KPbTlBr6 (P312)

This crystal was built from RbPbTlBr6 (P312) by replacing Rb by K.

Our DFT code relaxed the cell in r2SCAN, with our DFT code's soft PAW datasets, plane waves to 500 eV, Gaussian smearing of 0.02 eV. A copy was also relaxed with the hybrid HSE06 (our DFT code) and PBEsol (our DFT code).

Computing times, on virtual CPUs of a shared Intel Xeon server
Method | k-points | One run
r2SCAN (our DFT code) | 4×4×4 | 2.4 min on 1 CPU
PBEsol (our DFT code) | 4×4×4 | 66 s on 1 CPU
r2SCAN+rVV10 (our DFT code) | 4×4×4 | 63 s on 1 CPU
DD-r2SCANH (VASP) | 2×2×2 | not given
HSE06 (our DFT code) | 3×3×3 | 2.9 min on 2 CPUs
One run is the wall time to compute the 9-atom cell from scratch, at fixed geometry with those k-points, plus any analysis of its bands, orbitals and charges, which differs between methods. One run of DD-r2SCANH (VASP) leaves out the run for its permittivity. Semilocal runs correct the energies, forces and stresses of HSE06 (our DFT code) for a coarse k-mesh, and a single run's time leaves them out.

Spin-orbit coupling is left out of the properties listed below, though the crystal holds Pb and Tl. The formation energy's elemental references include the Br2 molecule. The HSE06 k-mesh is coarse, which can put its gap about 0.05 eV off.

Trigonal, P312 (No. 149), with a = 7.530 Å, c = 7.004 Å
Br 6l (0.0261, 0.3770, 0.267)
K 1a (0, 0, 0)
Tl 1d (1/3, 2/3, 1/2)
Pb 1f (2/3, 1/3, 1/2)

K has 6 Br at 3.32 Å; Tl has 6 Br at 2.78 Å; Pb has 6 Br at 3.03 Å.

At 0 K, r2SCAN finds a vibration that is very soft or unstable, though HSE06 finds no imaginary vibration at the zone centre.

Property | r2SCAN | HSE06 | PBEsol
Band gap (eV) | 1.58 | 2.29 | 1.29
Formation energy (eV/atom) | −1.181 | −1.058 | −1.035
Volume per atom (Å³) | 38.21 | 39.32 | 37.38
Bulk modulus (GPa) | n/a | 11 | 11
Harmonic-mean electron mass (m_e) | 0.951 | 0.959 | 0.844
Long-wavelength refractive index | 1.89 | n/a | 1.97

In r2SCAN the gap is indirect; the valence edge is mainly Br p; the conduction edge is mainly Br p and Tl s. The hybrid DD-r2SCANH in the program VASP disagrees on the band gap, giving 3.18 eV. Local-orbital LDA in the program CP2K disagrees on the harmonic-mean electron mass, giving 0.578 m_e.